Relaxed structures: FeCo2B

Biaxial strain was applied to FeCo2B in the (100) plane. Positive strain is tensile. The atoms and the rest of the lattice relaxed, so that the only stress is the imposed one.

FeCo2B (Pnma), spin-polarized, relaxed in PBEsol (VASP):
{"group": "Pnma", "cell": {"a": 5.198, "b": 6.485, "c": 4.348}, "sites": [["B", "4c", 0.1147, 0.75, 0.4215], ["Co", "8d", 0.1831, 0.0557, 0.6457], ["Fe", "4c", 0.022, 0.25, 0.1271]]}

FeCo2B (Pnma), -1% biaxial strain in the (100) plane, spin-polarized, relaxed in PBEsol (VASP):
{"group": "Pnma", "cell": {"a": 5.275, "b": 6.42, "c": 4.304}, "sites": [["B", "4c", 0.1143, 0.75, 0.4193], ["Co", "8d", 0.1828, 0.0553, 0.6416], ["Fe", "4c", 0.0225, 0.25, 0.1238]]}

FeCo2B (Pnma), -0.5% biaxial strain in the (100) plane, spin-polarized, relaxed in PBEsol (VASP):
{"group": "Pnma", "cell": {"a": 5.236, "b": 6.453, "c": 4.326}, "sites": [["B", "4c", 0.1145, 0.75, 0.4204], ["Co", "8d", 0.183, 0.0555, 0.6436], ["Fe", "4c", 0.0223, 0.25, 0.1254]]}

FeCo2B (Pnma), +0.5% biaxial strain in the (100) plane, spin-polarized, relaxed in PBEsol (VASP):
{"group": "Pnma", "cell": {"a": 5.161, "b": 6.517, "c": 4.37}, "sites": [["B", "4c", 0.1149, 0.75, 0.4224], ["Co", "8d", 0.1833, 0.0558, 0.6476], ["Fe", "4c", 0.0217, 0.25, 0.1287]]}

FeCo2B (Pnma), +1% biaxial strain in the (100) plane, spin-polarized, relaxed in PBEsol (VASP):
{"group": "Pnma", "cell": {"a": 5.126, "b": 6.55, "c": 4.391}, "sites": [["B", "4c", 0.115, 0.75, 0.4231], ["Co", "8d", 0.1834, 0.056, 0.6496], ["Fe", "4c", 0.0213, 0.25, 0.1302]]}

FeCo2B (Pnma), +1% biaxial strain in the (100) plane, other dimensions held, spin-polarized, relaxed in PBEsol (VASP):
{"group": "Pnma", "cell": {"a": 5.198, "b": 6.55, "c": 4.391}, "sites": [["B", "4c", 0.115, 0.75, 0.4222], ["Co", "8d", 0.1826, 0.0559, 0.6478], ["Fe", "4c", 0.0215, 0.25, 0.1285]]}
